Relaxed structures: SiC

The crystal structure of SiC was changed from Cm to P63mc, wurtzite or zinc blende. The composition was held, and the atoms and the lattice relaxed within each structure's symmetry.

SiC (Cm), relaxed in r2SCAN (VASP):
{"group": "Cm", "cell": {"a": 16.195, "b": 3.085, "c": 5.428, "beta": 109.3}, "sites": [["C", "2a", 0.0897, 0, 0.3928], ["C", "2a", 0.1345, 0, 0.1628], ["C", "2a", 0.2419, 0, 0.2492], ["C", "2a", 0.2534, 0.5, 0.7466], ["C", "2a", 0.4109, 0, 0.086], ["C", "2a", 0.4135, 0.5, 0.5708], ["Si", "2a", 0.0928, 0.5, 0.9617], ["Si", "2a", 0.1307, 0.5, 0.5983], ["Si", "2a", 0.2874, 0, 0.9595], ["Si", "2a", 0.2898, 0.5, 0.4514], ["Si", "2a", 0.4461, 0, 0.7848], ["Si", "2a", 0.4592, 0.5, 0.2859]]}
